Relaxed structures: Ti3CN2

The amount of B in Ti3CN2 was varied, by putting it in place of one N atom (site 1 of 2) in cells of 24 and 12 atoms. In each cell the atoms and the lattice relaxed.

Ti3CN2 (P21/m), relaxed in PBEsol (Quantum ESPRESSO):
{"group": "P2_1/m", "cell": {"a": 5.191, "b": 2.993, "c": 7.329, "beta": 90.0}, "sites": [["C", "2e", 0.4163, 0.25, 0.1677], ["N", "2e", 0.0823, 0.25, 0.8307], ["N", "2e", 0.2484, 0.75, 0.4989], ["Ti", "2e", 0.086, 0.25, 0.3323], ["Ti", "2e", 0.2509, 0.75, 0.0004], ["Ti", "2e", 0.4172, 0.25, 0.6678]]}

Ti3CN2 (P21/m), relaxed in SCAN (VASP):
{"group": "P2_1/m", "cell": {"a": 5.227, "b": 3.017, "c": 7.378, "beta": 90.01}, "sites": [["C", "2e", 0.4165, 0.25, 0.1679], ["N", "2e", 0.0819, 0.25, 0.8307], ["N", "2e", 0.2481, 0.75, 0.499], ["Ti", "2e", 0.0873, 0.25, 0.3313], ["Ti", "2e", 0.2516, 0.75, 0.0007], ["Ti", "2e", 0.4169, 0.25, 0.6686]]}

Ti3CN2 (P21/m), relaxed in PW91 (SIESTA):
{"group": "P2_1/m", "cell": {"a": 5.256, "b": 3.029, "c": 7.418, "beta": 90.0}, "sites": [["C", "2e", 0.4163, 0.25, 0.1678], ["N", "2e", 0.082, 0.25, 0.8305], ["N", "2e", 0.2483, 0.75, 0.4988], ["Ti", "2e", 0.0873, 0.25, 0.3319], ["Ti", "2e", 0.2522, 0.75, 0.0008], ["Ti", "2e", 0.4176, 0.25, 0.6687]]}

B substituting for N (site 1 of 2) in Ti3CN2 (P21/m), 12.5% B, relaxed in LDA (VASP):
24
Lattice="0 5.9768 0 -5.1739 2.9884 0.0013 -0.0019 2.9884 7.3184" pbc="T T T"
Ti -3.873 3.735 0.011
B -0.43 3.735 1.228
C -3.021 5.23 1.23
N -0.428 6.724 1.239
C -3.021 8.218 1.23
Ti -4.733 5.212 2.447
Ti -2.165 6.724 2.417
Ti -4.733 8.236 2.447
Ti -2.178 3.735 2.459
N -1.292 5.239 3.679
N -3.88 6.724 3.656
N -1.292 8.208 3.679
N -3.89 9.712 3.681
Ti -0.432 3.735 4.884
Ti -3.018 5.243 4.887
Ti -0.452 6.724 4.894
Ti -3.018 8.205 4.887
C -2.152 3.735 6.068
N -4.745 5.238 6.071
C -2.158 6.724 6.089
N -4.745 8.21 6.071
Ti -1.297 5.205 7.303
Ti -1.297 8.243 7.303
Ti -3.863 9.712 7.294

B substituting for N (site 1 of 2) in Ti3CN2 (P21/m), 25% B, relaxed in LDA (VASP):
12
Lattice="0 2.9959 0 5.1996 0 0.0011 -0.0015 0 -7.3716" pbc="T T T"
B 4.768 0.749 -6.136
C 2.163 2.247 -6.132
Ti 3.01 0.749 -4.913
Ti 0.457 2.247 -4.871
N 1.301 0.749 -3.66
N 3.899 2.247 -3.652
Ti 2.166 2.247 -2.454
Ti 4.754 0.749 -2.446
C 3.031 0.749 -1.261
N 0.433 2.247 -1.271
Ti 1.321 0.749 -0.012
Ti 3.887 2.247 -0.044

B substituting for N (site 1 of 2) in Ti3CN2 (P21/m), 25% B, relaxed in PBEsol (Quantum ESPRESSO):
12
Lattice="0 3.0162 0 5.2354 0 0.0007 -0.0009 0 -7.4224" pbc="T T T"
B 4.801 0.754 -6.178
C 2.179 2.262 -6.174
Ti 3.032 0.754 -4.951
Ti 0.461 2.262 -4.908
N 1.31 0.754 -3.685
N 3.927 2.262 -3.676
Ti 4.785 0.754 -2.462
Ti 2.182 2.262 -2.468
C 3.052 0.754 -1.271
N 0.436 2.262 -1.282
Ti 1.332 0.754 -0.01
Ti 3.912 2.262 -0.043

B substituting for N (site 1 of 2) in Ti3CN2 (P21/m), 25% B, relaxed in SCAN (VASP):
12
Lattice="0 3.0368 0 5.2728 0 -0.0007 0.001 0 -7.4756" pbc="T T T"
B 4.838 0.759 -6.224
C 2.197 2.278 -6.217
Ti 3.059 0.759 -4.995
Ti 0.463 2.278 -4.958
N 1.319 0.759 -3.708
N 3.955 2.278 -3.7
Ti 4.815 0.759 -2.475
Ti 2.198 2.278 -2.482
C 3.074 0.759 -1.284
N 0.44 2.278 -1.298
Ti 1.341 0.759 -0.003
Ti 3.943 2.278 -0.037
